Relaxed structures: BaSrZr2O6

The Sr and Ba atoms of BaSrZr2O6 were arranged in different patterns on the sites that they share. All patterns used one cell of 20 atoms with 4 of these sites, and the atoms and the lattice relaxed.

BaSrZr2O6 (P4/mmm), P4/mmm order with 67% unlike pairs, relaxed in PBE (VASP) (doubtful: the cells may differ in a second way, such as a distortion that only some of them made, so their differences needn't come from the stated change):
{"group": "P4/mmm", "cell": {"a": 5.949, "c": 4.204}, "sites": [["Ba", "1a", 0, 0, 0], ["O", "2f", 0, 0.5, 0], ["O", "4k", 0.253, 0.253, 0.5], ["Sr", "1c", 0.5, 0.5, 0], ["Zr", "2e", 0, 0.5, 0.5]]}

BaSrZr2O6 (P4/mmm), P4/mmm order with 33% unlike pairs, relaxed in PBE (VASP) (doubtful: the cells may differ in a second way, such as a distortion that only some of them made, so their differences needn't come from the stated change):
{"group": "P4/mmm", "cell": {"a": 4.205, "c": 8.41}, "sites": [["Ba", "1d", 0.5, 0.5, 0.5], ["O", "1a", 0, 0, 0], ["O", "1b", 0, 0, 0.5], ["O", "4i", 0, 0.5, 0.2431], ["Sr", "1c", 0.5, 0.5, 0], ["Zr", "2g", 0, 0, 0.2465]]}
